Relaxed structures: Ga7N3As4

In Ga7N3As4, one N atom in 6 was replaced by O, P or S. All runs used one cell of 28 atoms, in which the atoms and the lattice relaxed.

Ga7N3As4 (R3), relaxed in r2SCAN:
{"group": "R3", "cell": {"a": 9.602, "c": 8.935}, "sites": [["As", "3a", 0, 0, 0.2828], ["As", "9b", 0.0545, 0.8077, 0.9068], ["Ga", "3a", 0, 0, 0.0167], ["Ga", "9b", 0.0342, 0.8264, 0.6382], ["Ga", "9b", 0.0983, 0.4176, 0.0236], ["N", "9b", 0.1419, 0.4398, 0.2482]]}

Ga7N3As4 (R3), relaxed in r2SCAN+D3(BJ):
{"group": "R3", "cell": {"a": 9.561, "c": 8.896}, "sites": [["As", "3a", 0, 0, 0.283], ["As", "9b", 0.0547, 0.8077, 0.9067], ["Ga", "3a", 0, 0, 0.0169], ["Ga", "9b", 0.034, 0.8262, 0.6381], ["Ga", "9b", 0.0981, 0.4175, 0.0237], ["N", "9b", 0.1418, 0.4397, 0.2482]]}

P substituting for N in Ga7N3As4 (R3), 1 in 6, relaxed in r2SCAN:
28
Lattice="4.8713 -2.8192 6.0447 -4.8549 -2.8258 6.0285 -0.0139 -5.6269 -6.0282" pbc="T T T"
As 0 -5.622 -3.504
P -0.761 -7.586 -0.77
N 2.093 -5.272 -0.768
N -1.301 -3.927 -0.77
Ga 0.662 -3.887 -0.273
Ga 1.427 -7.016 -0.153
Ga -1.994 -5.709 -0.221
Ga -4.769 -8.448 0.144
As 0.698 -3.598 2.127
As 1.469 -7.253 2.249
As -2.185 -6.08 2.187
Ga 0.66 -9.516 2.78
Ga -3.692 -4.277 2.769
Ga 3.001 -3.161 2.844
Ga -1.101 -2.138 2.952
Ga -0.051 -5.625 3.133
Ga -2.521 -8.345 3.246
Ga 3.588 -6.466 3.248
As 0.64 -9.179 5.2
As -3.406 -4.499 5.19
As 2.829 -3.254 5.253
As 0.011 -5.679 5.528
Ga 2.313 -5.449 6.205
Ga -1.03 -7.725 6.254
Ga -1.356 -3.91 6.4
N 1.98 -5.344 8.209
N -0.749 -7.559 8.299
N -1.284 -4.105 8.374

P substituting for N in Ga7N3As4 (R3), 1 in 6, relaxed in PBEsol:
28
Lattice="4.8623 -2.8135 6.0365 -4.8401 -2.8213 6.015 -0.0178 -5.6182 -6.018" pbc="T T T"
As -0.005 -5.618 -3.473
P -0.765 -7.573 -0.773
N 2.089 -5.262 -0.766
N -1.292 -3.91 -0.774
Ga 0.666 -3.883 -0.286
Ga 1.417 -7.003 -0.154
Ga -1.989 -5.686 -0.236
Ga -4.743 -8.435 0.158
As 0.697 -3.586 2.115
As 1.469 -7.245 2.247
As -2.191 -6.085 2.17
Ga -3.69 -4.273 2.75
Ga 0.662 -9.508 2.77
Ga 2.995 -3.151 2.843
Ga -1.11 -2.145 2.945
Ga -0.06 -5.615 3.127
Ga -2.504 -8.343 3.248
Ga 3.582 -6.442 3.245
As 0.638 -9.157 5.188
As -3.38 -4.492 5.168
As 2.832 -3.245 5.252
As 0.012 -5.67 5.522
Ga 2.316 -5.44 6.193
Ga -1.036 -7.713 6.25
Ga -1.348 -3.894 6.399
N 1.973 -5.341 8.189
N -0.75 -7.545 8.281
N -1.274 -4.098 8.366

P substituting for N in Ga7N3As4 (R3), 1 in 6, relaxed in r2SCAN+D3(BJ):
28
Lattice="4.8492 -2.8071 6.0184 -4.8329 -2.8137 6.0022 -0.0139 -5.602 -6.0016" pbc="T T T"
As 0.001 -5.597 -3.482
P -0.759 -7.553 -0.766
N 2.084 -5.248 -0.765
N -1.294 -3.908 -0.767
Ga 0.661 -3.871 -0.276
Ga 1.418 -6.987 -0.153
Ga -1.987 -5.682 -0.22
Ga -4.746 -8.411 0.149
As 0.695 -3.579 2.115
As 1.466 -7.223 2.239
As -2.176 -6.057 2.178
Ga 0.659 -9.475 2.767
Ga -3.676 -4.259 2.756
Ga 2.987 -3.145 2.832
Ga -1.097 -2.13 2.939
Ga -0.05 -5.6 3.119
Ga -2.505 -8.31 3.233
Ga 3.572 -6.435 3.234
As 0.635 -9.138 5.176
As -3.388 -4.479 5.166
As 2.816 -3.242 5.231
As 0.01 -5.655 5.503
Ga -1.029 -7.693 6.23
Ga 2.302 -5.426 6.177
Ga -1.351 -3.892 6.373
N 1.97 -5.322 8.172
N -0.747 -7.527 8.262
N -1.278 -4.086 8.34

P substituting for N in Ga7N3As4 (R3), 1 in 6, relaxed in HSE06:
28
Lattice="4.8762 -2.8218 6.0523 -4.8556 -2.8295 6.0321 -0.0169 -5.6336 -6.0339" pbc="T T T"
As -0.002 -5.63 -3.497
P -0.764 -7.595 -0.772
N 2.094 -5.279 -0.767
N -1.3 -3.928 -0.773
Ga 0.663 -3.895 -0.28
Ga 1.426 -7.021 -0.153
Ga -1.994 -5.708 -0.229
Ga -4.769 -8.458 0.148
As 0.699 -3.598 2.125
As -2.19 -6.092 2.185
As 1.474 -7.264 2.252
Ga 0.66 -9.533 2.779
Ga -3.697 -4.282 2.763
Ga 3.008 -3.162 2.846
Ga -1.11 -2.144 2.953
Ga -0.052 -5.631 3.134
Ga -2.516 -8.362 3.254
Ga 3.593 -6.465 3.255
As 0.641 -9.186 5.204
As -3.402 -4.505 5.19
As 2.834 -3.257 5.26
As 0.012 -5.687 5.534
Ga 2.319 -5.457 6.212
Ga -1.037 -7.735 6.265
Ga -1.356 -3.913 6.413
N 1.981 -5.352 8.215
N -0.749 -7.566 8.306
N -1.28 -4.11 8.384

S substituting for N in Ga7N3As4 (R3), 1 in 6, relaxed in r2SCAN:
28
Lattice="4.8926 -2.8391 6.0927 -4.8434 -2.8452 6.0501 -0.0299 -5.6325 -6.0473" pbc="T T T"
Ga 0.045 -5.626 -5.897
As -0.013 -5.625 -3.505
S -0.739 -7.601 -0.762
N -1.294 -3.954 -0.764
N 2.078 -5.294 -0.746
Ga 0.665 -3.888 -0.258
Ga -2.034 -5.689 -0.18
Ga 1.503 -7.03 -0.073
As -2.179 -6.123 2.206
As 0.716 -3.608 2.156
As 1.474 -7.288 2.313
Ga 0.662 -9.554 2.805
Ga -3.687 -4.299 2.76
Ga 3.024 -3.179 2.855
Ga -1.092 -2.124 2.878
Ga -0.048 -5.639 3.145
Ga -2.516 -8.389 3.282
Ga 3.614 -6.476 3.292
As 0.659 -9.227 5.234
As -3.407 -4.508 5.198
As 2.827 -3.285 5.272
As 0.035 -5.695 5.535
Ga -1.012 -7.741 6.306
Ga 2.331 -5.486 6.257
Ga -1.379 -3.997 6.452
N -0.718 -7.597 8.345
N 2.001 -5.371 8.268
N -1.265 -4.129 8.415

S substituting for N in Ga7N3As4 (R3), 1 in 6, relaxed in PBEsol:
28
Lattice="4.8857 -2.8325 6.0868 -4.8227 -2.8387 6.0331 -0.0369 -5.6222 -6.0371" pbc="T T T"
Ga 0.048 -5.616 -5.871
As -0.015 -5.61 -3.477
S -0.739 -7.59 -0.767
N -1.284 -3.938 -0.769
N 2.074 -5.285 -0.744
Ga 0.67 -3.884 -0.268
Ga -2.025 -5.674 -0.199
Ga 1.489 -7.018 -0.07
As 0.718 -3.596 2.146
As -2.185 -6.126 2.188
As 1.475 -7.274 2.317
Ga -3.682 -4.292 2.736
Ga 0.668 -9.541 2.79
Ga 3.018 -3.164 2.853
Ga -1.094 -2.121 2.874
Ga -0.059 -5.624 3.143
Ga -2.495 -8.384 3.283
Ga 3.607 -6.447 3.294
As 0.658 -9.204 5.217
As -3.382 -4.498 5.172
As 2.829 -3.279 5.269
As 0.044 -5.687 5.534
Ga 2.342 -5.479 6.247
Ga -1.014 -7.729 6.3
Ga -1.366 -3.976 6.442
N 2.002 -5.366 8.248
N -0.713 -7.579 8.326
N -1.249 -4.117 8.403

S substituting for N in Ga7N3As4 (R3), 1 in 6, relaxed in r2SCAN+D3(BJ):
28
Lattice="4.869 -2.8241 6.0687 -4.8177 -2.8309 6.0241 -0.0315 -5.6043 -6.0228" pbc="T T T"
Ga 0.044 -5.599 -5.869
As -0.012 -5.596 -3.486
S -0.735 -7.563 -0.761
N -1.287 -3.934 -0.763
N 2.066 -5.266 -0.744
Ga 0.663 -3.868 -0.261
Ga -2.026 -5.661 -0.182
Ga 1.492 -6.996 -0.073
As 0.713 -3.588 2.144
As -2.169 -6.097 2.194
As 1.468 -7.251 2.304
Ga -3.669 -4.279 2.745
Ga 0.661 -9.505 2.792
Ga 3.007 -3.16 2.844
Ga -1.086 -2.113 2.868
Ga -0.05 -5.609 3.136
Ga -2.499 -8.348 3.27
Ga 3.597 -6.44 3.28
As 0.653 -9.179 5.209
As -3.385 -4.484 5.17
As 2.812 -3.271 5.251
As 0.036 -5.665 5.516
Ga 2.322 -5.46 6.233
Ga -1.01 -7.704 6.282
Ga -1.372 -3.97 6.426
N 1.992 -5.345 8.234
N -0.714 -7.559 8.309
N -1.256 -4.107 8.382

S substituting for N in Ga7N3As4 (R3), 1 in 6, relaxed in HSE06:
28
Lattice="4.906 -2.8365 6.1062 -4.8346 -2.8495 6.0426 -0.0469 -5.6384 -6.0523" pbc="T T T"
As -0.02 -5.624 -3.5
S -0.748 -7.622 -0.765
N -1.293 -3.956 -0.767
N 2.076 -5.299 -0.748
Ga 0.664 -3.894 -0.264
Ga -2.031 -5.694 -0.194
Ga 1.498 -7.032 -0.073
Ga -4.795 -8.483 0.15
As -2.19 -6.133 2.198
As 0.716 -3.605 2.156
As 1.468 -7.291 2.315
Ga -3.701 -4.295 2.743
Ga 0.661 -9.568 2.802
Ga 3.029 -3.168 2.864
Ga -1.098 -2.119 2.869
Ga -0.06 -5.637 3.153
Ga -2.508 -8.399 3.282
Ga 3.609 -6.465 3.302
As 0.671 -9.234 5.234
As -3.387 -4.512 5.191
As 2.846 -3.282 5.284
As 0.047 -5.712 5.548
Ga -1.014 -7.762 6.313
Ga 2.349 -5.493 6.261
Ga -1.365 -4.004 6.46
N -0.716 -7.595 8.345
N 2.016 -5.376 8.266
N -1.245 -4.125 8.419
